Relaxed structures: Mg2ScGa3O8

Biaxial strain was applied to Mg2ScGa3O8 in the (001) plane. Positive strain is tensile. Indices refer to the conventional cell of the ordered crystal (Cm). The atoms and the rest of the lattice relaxed, so that the only stress is the imposed one.

Mg2ScGa3O8 (Cm), -1.5% biaxial strain in the (001) plane, relaxed in PBE (VASP):
{"group": "Cm", "cell": {"a": 16.797, "b": 3.236, "c": 5.79, "beta": 95.9}, "sites": [["Ga", "2a", 0.0008, 0, 0.0039], ["Ga", "2a", 0.1789, 0.5, 0.8972], ["Ga", "2a", 0.1794, 0, 0.3916], ["Mg", "2a", 0.3251, 0, 0.1043], ["Mg", "2a", 0.3325, 0.5, 0.6107], ["O", "2a", 0.0621, 0, 0.3314], ["O", "2a", 0.0628, 0.5, 0.8742], ["O", "2a", 0.1705, 0.5, 0.563], ["O", "2a", 0.1891, 0, 0.0687], ["O", "2a", 0.2973, 0.5, 0.9193], ["O", "2a", 0.2975, 0, 0.4342], ["O", "2a", 0.4441, 0, 0.1402], ["O", "2a", 0.45, 0.5, 0.6567], ["Sc", "2a", 0.0108, 0.5, 0.5049]]}

Mg2ScGa3O8 (Cm), -0.75% biaxial strain in the (001) plane, relaxed in PBE (VASP):
{"group": "Cm", "cell": {"a": 16.924, "b": 3.261, "c": 5.744, "beta": 96.13}, "sites": [["Ga", "2a", 0.3205, 0.5, 0.6084], ["Ga", "2a", 0.3211, 0, 0.1031], ["Ga", "2a", 0.4988, 0.5, 0.9972], ["Mg", "2a", 0.1676, 0, 0.3882], ["Mg", "2a", 0.1745, 0.5, 0.8948], ["O", "2a", 0.0503, 0, 0.3432], ["O", "2a", 0.0558, 0.5, 0.86], ["O", "2a", 0.2026, 0.5, 0.5637], ["O", "2a", 0.203, 0, 0.0775], ["O", "2a", 0.3114, 0.5, 0.9336], ["O", "2a", 0.3287, 0, 0.4392], ["O", "2a", 0.437, 0, 0.1265], ["O", "2a", 0.4378, 0.5, 0.6674], ["Sc", "2a", 0.4898, 0, 0.4968]]}

Mg2ScGa3O8 (Cm), +0.75% biaxial strain in the (001) plane, relaxed in PBE (VASP):
{"group": "Cm", "cell": {"a": 17.18, "b": 3.31, "c": 5.657, "beta": 96.64}, "sites": [["Ga", "2a", 0.0018, 0, 0.0011], ["Ga", "2a", 0.1788, 0.5, 0.8961], ["Ga", "2a", 0.1796, 0, 0.3911], ["Mg", "2a", 0.3262, 0, 0.107], ["Mg", "2a", 0.3323, 0.5, 0.6141], ["O", "2a", 0.0622, 0, 0.3349], ["O", "2a", 0.0634, 0.5, 0.8722], ["O", "2a", 0.1728, 0.5, 0.5561], ["O", "2a", 0.1875, 0, 0.0614], ["O", "2a", 0.2963, 0.5, 0.9288], ["O", "2a", 0.297, 0, 0.4406], ["O", "2a", 0.4443, 0, 0.1395], ["O", "2a", 0.4492, 0.5, 0.6568], ["Sc", "2a", 0.0092, 0.5, 0.5006]]}

Mg2ScGa3O8 (Cm), +1.5% biaxial strain in the (001) plane, relaxed in PBE (VASP):
{"group": "Cm", "cell": {"a": 17.308, "b": 3.335, "c": 5.615, "beta": 96.91}, "sites": [["Ga", "2a", 0.3203, 0.5, 0.6092], ["Ga", "2a", 0.3212, 0, 0.1044], ["Ga", "2a", 0.4978, 0.5, 0.9996], ["Mg", "2a", 0.1677, 0, 0.3847], ["Mg", "2a", 0.1735, 0.5, 0.892], ["O", "2a", 0.051, 0, 0.3433], ["O", "2a", 0.0556, 0.5, 0.8609], ["O", "2a", 0.2032, 0.5, 0.5571], ["O", "2a", 0.204, 0, 0.0679], ["O", "2a", 0.313, 0.5, 0.9413], ["O", "2a", 0.3265, 0, 0.4464], ["O", "2a", 0.4363, 0, 0.1283], ["O", "2a", 0.4378, 0.5, 0.6641], ["Sc", "2a", 0.4912, 0, 0.5005]]}

Mg2ScGa3O8 (Cm), +1.5% biaxial strain in the (001) plane, other dimensions held, relaxed in PBE (VASP):
{"group": "Cm", "cell": {"a": 17.308, "b": 3.335, "c": 5.701, "beta": 96.46}, "sites": [["Ga", "2a", 0.3205, 0.5, 0.6091], ["Ga", "2a", 0.3212, 0, 0.1041], ["Ga", "2a", 0.4979, 0.5, 0.9986], ["Mg", "2a", 0.1679, 0, 0.3864], ["Mg", "2a", 0.1739, 0.5, 0.8937], ["O", "2a", 0.0506, 0, 0.3422], ["O", "2a", 0.0553, 0.5, 0.8595], ["O", "2a", 0.2032, 0.5, 0.5602], ["O", "2a", 0.204, 0, 0.0715], ["O", "2a", 0.3127, 0.5, 0.9387], ["O", "2a", 0.3268, 0, 0.444], ["O", "2a", 0.4364, 0, 0.1287], ["O", "2a", 0.4378, 0.5, 0.6642], ["Sc", "2a", 0.4908, 0, 0.499]]}
